Relaxed structures: Zr3GeO8

In Zr3GeO8, one Zr atom in 12 (4-fold site) was replaced by Cu or Re. All runs used one cell of 48 atoms, in which the atoms and the lattice relaxed.

Cu substituting for Zr (4-fold site) in Zr3GeO8 (I-42m), 1 in 12, spin-polarized, relaxed in HSE06:
48
Lattice="5.0312 -5.0034 0.1564 4.9895 4.961 -0.012 -4.8585 -0.1567 10.427" pbc="T T T"
Zr 4.948 0.06 0.117
O 1.287 1.573 0.801
O 3.488 3.658 0.848
O 3.356 -1.229 1.011
O 6.319 1.515 1
O 3.983 -3.922 1.776
O 5.97 -0.993 1.809
O 0.913 -0.869 1.812
O 3.992 0.998 1.779
Cu 2.504 0.002 2.14
Zr 7.652 -0.209 2.698
Zr 5.292 -2.724 2.777
Zr 5.202 2.366 2.794
O 1.784 1.204 3.404
O 6.755 1.327 3.637
O 3.542 3.341 3.563
O 3.625 -1.652 3.676
O -0.837 0.942 4.269
O 6.114 -1.374 4.406
O 1.062 -1.447 4.473
O 4.275 1.086 4.46
Ge 0.115 -0.187 5.239
Zr 2.674 2.252 5.216
Ge 5.163 -0.164 5.315
Zr 2.623 -2.672 5.354
O 1.25 0.838 6.136
O -1.012 -1.165 6.21
O 4.005 -1.181 6.177
O 1.325 -4.181 6.264
O -1.379 1.395 6.884
O 1.61 3.275 6.883
O 1.628 -1.701 7.007
O 3.612 1.362 6.973
Zr -2.399 -0.128 7.799
Zr 2.584 -0.147 7.887
Zr 0.104 2.358 7.856
Zr 0.086 -2.605 7.963
O 1.087 0.872 8.831
O 1.091 -4.122 8.868
O -0.898 -1.081 8.86
O 4.117 -1.089 8.85
O -1.339 1.331 9.523
O 1.469 3.447 9.522
O 1.533 -1.498 9.59
O 3.665 1.355 9.631
Ge 2.599 -2.568 10.504
Ge 2.522 2.403 10.482
Zr 0.103 -5.064 10.564

Cu substituting for Zr (4-fold site) in Zr3GeO8 (I-42m), 1 in 12, spin-polarized, relaxed in PBEsol:
48
Lattice="4.9982 -4.9502 0.1034 5.0257 4.9777 -0.0027 -4.9059 -0.1255 10.3822" pbc="T T T"
Zr 4.964 0.063 0.062
Ge 7.419 2.553 0.056
O 1.315 1.524 0.855
O 3.573 3.603 0.905
O 3.405 -1.27 1.018
O 6.334 1.498 0.994
O 3.934 -3.898 1.703
O 5.959 -0.968 1.717
O 0.926 -0.891 1.772
O 3.986 1.003 1.757
Cu 2.531 -0.042 2.204
Zr 7.579 -0.116 2.623
Zr 5.148 -2.611 2.726
Zr 5.152 2.422 2.75
O 1.727 1.227 3.421
O 3.585 -1.466 3.608
O 6.697 1.388 3.604
O 3.544 3.429 3.562
O -0.873 1.042 4.236
O 6.122 -1.271 4.328
O 1.01 -1.371 4.401
O 4.235 1.182 4.401
Zr 2.589 -2.539 5.233
Ge 0.08 -0.11 5.209
Ge 5.133 -0.083 5.247
Zr 2.648 2.328 5.176
O 1.21 0.933 6.116
O 1.239 -4.06 6.206
O -1.042 -1.118 6.177
O 4.012 -1.116 6.172
O -1.407 1.43 6.834
O 1.618 3.345 6.842
O 1.601 -1.602 6.919
O 3.59 1.429 6.911
Zr 0.065 -2.557 7.842
Zr -2.422 -0.085 7.761
Zr 2.568 -0.073 7.841
Zr 0.091 2.413 7.777
O 1.035 -4.051 8.805
O -0.926 -1.069 8.809
O 4.088 -1.029 8.806
O 1.053 0.924 8.78
O 1.514 -1.439 9.509
O -1.373 1.324 9.469
O 3.633 1.377 9.542
O 1.482 3.495 9.469
Zr 0.049 -5.013 10.476
Ge 2.561 -2.522 10.456

Cu substituting for Zr (4-fold site) in Zr3GeO8 (I-42m), 1 in 12, spin-polarized, relaxed in r2SCAN+rVV10:
48
Lattice="5.0155 -4.9715 0.1183 5.0188 4.9745 -0.0077 -4.9007 -0.1344 10.4126" pbc="T T T"
Zr 4.96 0.061 0.084
Ge 7.418 2.553 0.057
O 1.3 1.555 0.823
O 3.544 3.614 0.885
O 3.386 -1.273 1.031
O 6.337 1.51 0.991
O 3.951 -3.906 1.725
O 5.961 -0.97 1.751
O 0.916 -0.872 1.796
O 3.983 1.001 1.765
Cu 2.521 -0.029 2.183
Zr 7.61 -0.145 2.645
Zr 5.215 -2.661 2.734
Zr 5.168 2.407 2.76
O 1.758 1.22 3.409
O 3.616 -1.506 3.641
O 6.727 1.376 3.61
O 3.541 3.403 3.567
O -0.857 1.008 4.255
O 1.031 -1.386 4.432
O 6.115 -1.305 4.359
O 4.258 1.147 4.427
Ge 0.09 -0.136 5.224
Zr 2.657 2.3 5.194
Zr 2.596 -2.59 5.282
Ge 5.147 -0.109 5.272
O 1.216 0.898 6.126
O 1.265 -4.11 6.224
O -1.023 -1.133 6.195
O 4.021 -1.141 6.167
O -1.405 1.419 6.861
O 3.598 1.404 6.938
O 1.62 3.32 6.867
O 1.614 -1.64 6.961
Zr -2.42 -0.098 7.79
Zr 0.091 2.397 7.808
Zr 0.066 -2.57 7.891
Zr 2.569 -0.095 7.871
O 1.045 -4.08 8.828
O -0.923 -1.075 8.844
O 4.103 -1.049 8.825
O 1.053 0.906 8.806
O -1.379 1.329 9.503
O 1.484 3.479 9.51
O 1.527 -1.457 9.552
O 3.632 1.37 9.585
Zr 0.065 -5.033 10.516
Ge 2.572 -2.539 10.483

Re substituting for Zr (4-fold site) in Zr3GeO8 (I-42m), 1 in 12, spin-polarized, relaxed in HSE06:
{"group": "I-4", "cell": {"a": 7.055, "c": 20.849}, "sites": [["Ge", "8g", 0.249, 0.7493, 0.624], ["O", "8g", 0.0338, 0.2594, 0.9199], ["O", "8g", 0.0368, 0.7536, 0.6692], ["O", "8g", 0.0376, 0.7545, 0.1691], ["O", "8g", 0.0385, 0.2619, 0.4212], ["O", "8g", 0.0505, 0.2389, 0.5449], ["O", "8g", 0.0524, 0.7489, 0.2955], ["O", "8g", 0.0547, 0.2472, 0.0451], ["O", "8g", 0.0548, 0.7489, 0.7953], ["Re", "2b", 0, 0, 0.5], ["Zr", "2a", 0, 0, 0], ["Zr", "2c", 0, 0.5, 0.25], ["Zr", "2d", 0, 0.5, 0.75], ["Zr", "4e", 0, 0, 0.2495], ["Zr", "4f", 0, 0.5, 0.0005], ["Zr", "8g", 0.247, 0.7507, 0.3752]]}

Re substituting for Zr (4-fold site) in Zr3GeO8 (I-42m), 1 in 12, spin-polarized, relaxed in PBEsol:
{"group": "I-4", "cell": {"a": 7.052, "c": 20.79}, "sites": [["Ge", "8g", 0.2476, 0.7498, 0.6238], ["O", "8g", 0.0321, 0.2581, 0.9205], ["O", "8g", 0.035, 0.7514, 0.6701], ["O", "8g", 0.0374, 0.7515, 0.1695], ["O", "8g", 0.0375, 0.2552, 0.4229], ["O", "8g", 0.0501, 0.2392, 0.5458], ["O", "8g", 0.0508, 0.7493, 0.2962], ["O", "8g", 0.0524, 0.2483, 0.0457], ["O", "8g", 0.054, 0.75, 0.7958], ["Re", "2b", 0, 0, 0.5], ["Zr", "2a", 0, 0, 0], ["Zr", "2c", 0, 0.5, 0.25], ["Zr", "2d", 0, 0.5, 0.75], ["Zr", "4e", 0, 0, 0.2498], ["Zr", "4f", 0, 0.5, 0.5004], ["Zr", "8g", 0.2475, 0.7495, 0.3752]]}

Re substituting for Zr (4-fold site) in Zr3GeO8 (I-42m), 1 in 12, spin-polarized, relaxed in r2SCAN:
{"group": "I-4", "cell": {"a": 7.076, "c": 20.938}, "sites": [["Ge", "8g", 0.249, 0.2507, 0.8759], ["O", "8g", 0.0339, 0.2599, 0.9198], ["O", "8g", 0.0369, 0.7539, 0.669], ["O", "8g", 0.0377, 0.755, 0.1691], ["O", "8g", 0.0387, 0.2632, 0.4208], ["O", "8g", 0.0512, 0.2383, 0.5445], ["O", "8g", 0.0527, 0.7488, 0.2954], ["O", "8g", 0.055, 0.7488, 0.7952], ["O", "8g", 0.0553, 0.2469, 0.0451], ["Re", "2b", 0, 0, 0.5], ["Zr", "2a", 0, 0, 0], ["Zr", "2c", 0, 0.5, 0.25], ["Zr", "2d", 0, 0.5, 0.75], ["Zr", "4e", 0, 0, 0.2496], ["Zr", "4f", 0, 0.5, 0.0006], ["Zr", "8g", 0.2469, 0.7506, 0.3752]]}

Re substituting for Zr (4-fold site) in Zr3GeO8 (I-42m), 1 in 12, spin-polarized, relaxed in r2SCAN+rVV10:
{"group": "I-4", "cell": {"a": 7.062, "c": 20.862}, "sites": [["Ge", "8g", 0.2491, 0.7492, 0.6241], ["O", "8g", 0.0339, 0.2597, 0.92], ["O", "8g", 0.0369, 0.7536, 0.6693], ["O", "8g", 0.0378, 0.7545, 0.1693], ["O", "8g", 0.0388, 0.2621, 0.4212], ["O", "8g", 0.0509, 0.2386, 0.5449], ["O", "8g", 0.0521, 0.7488, 0.2957], ["O", "8g", 0.0547, 0.2471, 0.0454], ["O", "8g", 0.0547, 0.7489, 0.7955], ["Re", "2b", 0, 0, 0.5], ["Zr", "2a", 0, 0, 0], ["Zr", "2c", 0, 0.5, 0.25], ["Zr", "2d", 0, 0.5, 0.75], ["Zr", "4e", 0, 0, 0.2496], ["Zr", "4f", 0, 0.5, 0.0005], ["Zr", "8g", 0.247, 0.7506, 0.3752]]}
